Relaxed structures: RuCo4Ni3

Films of RuCo4Ni3 with (110) faces were cut to different thicknesses. Each has the bulk's composition, and bare surfaces. Indices refer to the conventional cell of the ordered crystal (Pmm2). The in-plane lattice was held at the bulk's, and all atoms relaxed.

The (110) surface of RuCo4Ni3 (Pmm2), 4.1 Å film, spin-polarized, relaxed in PBEsol:
16
Lattice="9.8842 0 0 0 4.2927 0 0 0 15.028" pbc="T T F"
Ru 1.225 0.721 6.54
Ni 6.18 0.682 6.542
Ni 8.611 0.693 6.531
Co 2.524 2.831 6.527
Ni 4.951 2.824 6.534
Co 9.843 2.821 6.533
Co 3.741 0.692 6.583
Co 7.404 2.82 6.581
Co 7.404 1.436 8.447
Co 3.741 3.564 8.445
Co 2.524 1.425 8.501
Ni 4.951 1.432 8.494
Co 9.843 1.435 8.495
Ru 1.225 3.535 8.488
Ni 6.18 3.574 8.486
Ni 8.611 3.562 8.497

The (110) surface of RuCo4Ni3 (Pmm2), 4.1 Å film, spin-polarized, relaxed in r2SCAN (doubtful):
16
Lattice="10.0967 0 0 0 4.3327 0 0 0 15.028" pbc="T T F"
Ru 1.238 0.763 6.441
Ni 8.757 0.696 6.525
Ni 5.081 2.832 6.542
Co 3.879 0.694 6.569
Ni 6.309 0.675 6.558
Co 7.567 2.848 6.583
Co 2.605 2.901 6.579
Co 9.999 2.901 6.58
Co 2.605 1.395 8.449
Co 7.567 1.448 8.445
Co 9.999 1.394 8.448
Ni 5.081 1.464 8.486
Co 3.879 3.602 8.459
Ni 6.309 3.621 8.47
Ni 8.757 3.6 8.503
Ru 1.238 3.532 8.587

The (110) surface of RuCo4Ni3 (Pmm2), 6.1 Å film, spin-polarized, relaxed in PBEsol:
24
Lattice="9.8842 0 0 0 4.2927 0 0 0 17.0561" pbc="T T F"
Ru 1.221 0.704 6.495
Ni 8.607 0.682 6.544
Co 2.519 2.827 6.537
Co 9.848 2.817 6.525
Co 3.751 0.675 6.572
Ni 6.18 0.669 6.558
Ni 4.948 2.814 6.55
Co 7.404 2.811 6.578
Co 2.521 1.406 8.528
Ni 4.946 1.406 8.528
Co 7.405 1.406 8.528
Co 9.85 1.406 8.528
Ru 1.232 3.553 8.528
Co 3.731 3.553 8.528
Ni 6.187 3.553 8.528
Ni 8.606 3.553 8.528
Co 7.404 0.002 10.478
Co 3.751 2.138 10.484
Ni 6.18 2.144 10.498
Ni 8.607 2.131 10.512
Co 2.519 4.279 10.519
Ni 4.948 4.292 10.506
Co 9.848 4.289 10.531
Ru 1.221 2.109 10.561

The (110) surface of RuCo4Ni3 (Pmm2), 6.1 Å film, spin-polarized, relaxed in r2SCAN (doubtful):
24
Lattice="10.0967 0 0 0 4.3327 0 0 0 17.0561" pbc="T T F"
Ru 1.247 0.753 6.395
Co 9.984 2.848 6.534
Co 2.62 2.873 6.51
Co 3.866 0.708 6.594
Ni 6.306 0.664 6.552
Ni 8.766 0.653 6.551
Ni 5.08 2.831 6.554
Co 7.547 2.818 6.563
Co 2.639 1.419 8.528
Ni 5.092 1.419 8.528
Co 7.57 1.419 8.528
Co 9.982 1.419 8.528
Ru 1.261 3.586 8.528
Co 3.834 3.586 8.528
Ni 6.334 3.586 8.528
Ni 8.76 3.586 8.528
Ni 5.08 0.008 10.502
Co 7.547 0.021 10.493
Co 3.866 2.131 10.462
Ni 6.306 2.175 10.504
Ni 8.766 2.186 10.506
Co 2.62 4.299 10.546
Co 9.984 4.324 10.523
Ru 1.247 2.086 10.661

The (110) surface of RuCo4Ni3 (Pmm2), 8.1 Å film, spin-polarized, relaxed in PBEsol:
32
Lattice="9.8842 0 0 0 4.2927 0 0 0 19.0841" pbc="T T F"
Ru 1.228 0.739 6.484
Ni 8.602 0.684 6.544
Co 2.532 2.839 6.513
Co 9.839 2.821 6.517
Co 3.749 0.679 6.577
Ni 6.18 0.662 6.571
Ni 4.954 2.809 6.564
Co 7.405 2.806 6.588
Co 2.52 1.409 8.513
Ni 4.945 1.404 8.55
Co 7.404 1.409 8.514
Co 9.857 1.415 8.501
Ru 1.224 3.56 8.485
Co 3.731 3.555 8.505
Ni 8.599 3.557 8.546
Ni 6.188 3.549 8.553
Ni 6.188 2.113 10.531
Ni 8.599 2.105 10.538
Ni 4.945 4.258 10.534
Ru 1.224 2.102 10.599
Co 3.731 2.107 10.579
Co 9.857 4.247 10.583
Co 2.52 4.253 10.571
Co 7.404 4.254 10.57
Co 3.749 0.691 12.507
Ni 6.18 0.707 12.513
Ni 8.602 0.686 12.54
Ni 4.954 2.853 12.52
Co 7.405 2.856 12.496
Ru 1.228 0.631 12.6
Co 2.532 2.824 12.571
Co 9.839 2.841 12.567

The (110) surface of RuCo4Ni3 (Pmm2), 8.1 Å film, spin-polarized, relaxed in r2SCAN (doubtful):
32
Lattice="10.0967 0 0 0 4.3327 0 0 0 19.0841" pbc="T T F"
Ru 1.259 0.777 6.344
Ni 8.762 0.658 6.547
Co 2.629 2.876 6.498
Co 9.983 2.868 6.504
Co 3.878 0.683 6.585
Ni 6.306 0.652 6.568
Ni 5.077 2.814 6.565
Co 7.549 2.822 6.584
Co 2.614 1.418 8.482
Ni 5.077 1.419 8.539
Co 7.555 1.407 8.514
Co 9.996 1.414 8.466
Ru 1.25 3.62 8.46
Co 3.841 3.583 8.51
Ni 6.326 3.574 8.542
Ni 8.77 3.58 8.542
Ni 6.326 2.141 10.543
Ni 8.77 2.135 10.542
Ni 5.077 4.296 10.545
Ru 1.25 2.095 10.624
Co 3.841 2.132 10.575
Co 2.614 4.297 10.602
Co 7.555 4.308 10.57
Co 9.996 4.301 10.618
Co 3.878 0.699 12.499
Ni 6.306 0.73 12.516
Ni 8.762 0.725 12.537
Ni 5.077 2.902 12.519
Co 7.549 2.893 12.5
Co 2.629 2.84 12.586
Co 9.983 2.847 12.58
Ru 1.259 0.606 12.74

The (110) surface of RuCo4Ni3 (Pmm2), 10.1 Å film, spin-polarized, relaxed in PBEsol:
40
Lattice="9.8842 0 0 0 4.2927 0 0 0 21.1122" pbc="T T F"
Ru 1.226 0.73 6.481
Co 2.532 2.84 6.511
Co 9.838 2.821 6.511
Co 3.754 0.676 6.584
Ni 6.18 0.662 6.588
Ni 8.604 0.683 6.55
Ni 4.954 2.808 6.575
Co 7.405 2.804 6.602
Co 2.524 1.415 8.507
Co 7.406 1.397 8.534
Co 9.854 1.422 8.506
Co 3.732 3.548 8.519
Ni 8.599 3.548 8.546
Ru 1.225 3.574 8.478
Ni 4.948 1.394 8.563
Ni 6.184 3.539 8.565
Ru 1.219 2.11 10.556
Co 3.735 2.11 10.556
Ni 6.19 2.11 10.556
Ni 8.604 2.11 10.556
Co 2.512 4.256 10.556
Ni 4.938 4.256 10.556
Co 7.401 4.256 10.556
Co 9.866 4.256 10.556
Ni 6.184 0.681 12.548
Ni 4.948 2.825 12.549
Ru 1.225 0.645 12.634
Co 3.732 0.671 12.593
Ni 8.599 0.671 12.566
Co 2.524 2.804 12.605
Co 7.406 2.822 12.578
Co 9.854 2.797 12.606
Ni 4.954 1.411 14.538
Co 7.405 1.415 14.51
Co 3.754 3.543 14.528
Ni 6.18 3.557 14.524
Co 2.532 1.38 14.601
Co 9.838 1.398 14.601
Ru 1.226 3.489 14.631
Ni 8.604 3.536 14.562

The (110) surface of RuCo4Ni3 (Pmm2), 10.1 Å film, spin-polarized, relaxed in r2SCAN (doubtful):
40
Lattice="10.0967 0 0 0 4.3327 0 0 0 21.1122" pbc="T T F"
Ru 1.259 0.825 6.305
Ni 8.758 0.675 6.539
Co 2.628 2.915 6.476
Co 9.98 2.899 6.483
Co 3.878 0.702 6.581
Ni 6.303 0.657 6.575
Ni 5.082 2.819 6.569
Co 7.545 2.829 6.593
Co 9.995 1.445 8.449
Ru 1.255 3.659 8.431
Ni 5.079 1.424 8.549
Co 7.56 1.418 8.522
Co 2.624 1.459 8.463
Co 3.845 3.593 8.516
Ni 8.764 3.596 8.534
Ni 6.323 3.578 8.552
Ru 1.244 2.129 10.556
Co 3.854 2.129 10.556
Ni 6.326 2.129 10.556
Ni 8.769 2.129 10.556
Co 2.621 4.296 10.556
Ni 5.079 4.296 10.556
Co 7.543 4.296 10.556
Co 9.983 4.296 10.556
Co 3.845 0.665 12.596
Ni 6.323 0.681 12.56
Ni 8.764 0.663 12.579
Co 2.624 2.8 12.649
Ni 5.079 2.835 12.563
Co 7.56 2.84 12.59
Ru 1.255 0.599 12.681
Co 9.995 2.813 12.663
Ni 5.082 1.439 14.544
Co 7.545 1.429 14.519
Co 3.878 3.556 14.531
Ni 6.303 3.602 14.537
Co 2.628 1.343 14.636
Co 9.98 1.359 14.629
Ni 8.758 3.583 14.573
Ru 1.259 3.434 14.807
